TaNbWSe2S4 (Cm)

TaNbWSe2S4 was derived from TaNbWS6 (Cm; itself made from WS2 by substitution) by replacing 33.3% of the S by Se in an ordered pattern.

We optimised the atoms and lattice with plane-wave PBE+D3(BJ), keeping the symmetry. We then ran r2SCAN+D3(BJ)-ATM on the result.

Computing times, on virtual CPUs of a shared Intel Xeon (Granite Rapids) server
Method | k-points | One run
PBE+D3(BJ) | 10×5×10 | 4.1 min on 2 CPUs
r2SCAN+D3(BJ)-ATM | 10×5×10 | 5.2 min on 1 CPU
One run is the wall time to compute the 9-atom cell from scratch, at fixed geometry with those k-points, plus any analysis of its bands, orbitals and charges, which differs between methods.

The density of states is a broadened average over interpolated bands, and can be 20% or more from the value at the Fermi level itself. The formation energy's elemental references include the S8 molecule. A review of the runs doubts the density of states, as the average over energy may be far from the value at the Fermi level itself, and can even change the other way.

Property | PBE+D3(BJ) | r2SCAN+D3(BJ)-ATM
Formation energy (eV/atom) | −0.987 | n/a
Volume per atom (Å³) | 19.01 | n/a
Density of states within 0.4 eV of E_F (states/eV per atom) | 0.40 | 0.34

It has no band gap in PBE+D3(BJ).

Its PBE+D3(BJ) energy of mixing from TaNbWS6 and TaNbWSe6 in the Cm structure is +4 meV/atom.

data_TaNbWSe2S4
_symmetry_space_group_name_H-M 'Cm'
_symmetry_Int_Tables_number 8
_cell_length_a 15.535
_cell_length_b 3.294
_cell_length_c 7.126
_cell_angle_alpha 90
_cell_angle_beta 110.18
_cell_angle_gamma 90
loop_
_atom_site_label
_atom_site_fract_x
_atom_site_fract_y
_atom_site_fract_z
S1 0.3873 0 0.028
S2 0.4981 0 0.7478
S3 0.7204 0 0.6961
Se1 0.8367 0 0.3897
Se2 0.0518 0 0.393
S4 0.1685 0 0.0834
Nb1 0.005 0 0.0129
Ta1 0.3302 0 0.6616
W1 0.6646 0 0.331